TmCo2Ge3 (Pbcm)

The starting structure is that of CePd2Sn3 (Pbcm), with Ce replaced by Tm, Pd replaced by Co, and Sn replaced by Ge.

VASP relaxed the atoms and the lattice in PBE, with PBE PAW potentials (Co, Ge_d, Tm_3), a 520 eV cutoff, Gaussian smearing of 0.1 eV and 2×5×5 k-points along the computed cell's own vectors. The spins are collinear and spin–orbit coupling is left out, so no moment has an orbital part. An atom's moment is the part within a sphere round it, so the atoms' moments needn't add up to the cell's. In a test, a search of spin orders like the one below ended with antiparallel spins for three in four known antiferromagnets, and with parallel ones for seven in eight ferromagnets.

Computing times, on virtual CPUs of a shared Intel Xeon server
Method | k-points | Work | Runs | Total CPU time
PBE (VASP) | 2×5×5 | 1 cell of 24 atoms, relaxed | 5 | 6.4 h
A total includes any relaxation, mostly from another method's geometry, and further runs for band edges, spin states, other properties or references, whose cells and meshes can differ.

The 4f electrons of Tm are frozen in the core, as in Tm³⁺, so no computed moment includes theirs. By Hund's rules the free ion has 7 μB, from spin and orbit together, and a crystal's field can lower that. The PBE formation energy is against the pure elements, each relaxed by the same method, and has no fitted corrections. In a test on known compounds, such values lay typically 0.05 eV per atom from measured enthalpies, and over 0.18 in one case of ten. It doesn't show whether the crystal is stable against other compounds.

The crystal is orthorhombic, Pbcm (No. 57), with a = 12.105 Å, b = 5.659 Å, c = 5.530 Å. These and the sites are of the conventional cell, and the computed one has 24 atoms.

Element | Site | Position | Spin moment in PBE, without the 4f electrons of Tm (μB)
Co | 4d | 0.1090, 0.0135, 1/4 | 0.00
Co | 4c | 0.5925, 1/4, 0 | 0.00
Ge | 4d | 0.3005, 0.0148, 1/4 | 0.00
Ge | 4d | 0.4395, 0.3955, 1/4 | 0.00
Ge | 4c | 0.0038, 3/4, 0 | 0.00
Tm | 4d | 0.1985, 0.5171, 1/4 | 0.00

Net spin moment of the 24-atom cell, without the 4f electrons of Tm: PBE gives 0.00 μB
Formation energy: PBE gives −0.472 eV/atom
Volume: PBE gives 15.78 Å³ per atom

In PBE the state given has no atom with a moment of 0.1 μB or more, and no gap or one of under 0.1 eV. Its spins started with sizes of 2.5 μB on Co. The crystal was first relaxed from a start with parallel spins, and two other patterns of signs were then tried at that geometry. The first state is the one given. The nearest other had parallel spins, with a net moment of 0.41 μB for this cell, and lay within 1 meV per atom of Co of it, above or below. So small a difference leaves the true order open. The relaxation kept the symmetry of the atoms and their starting spins. Any distortions of under 0.02 Å were then averaged out.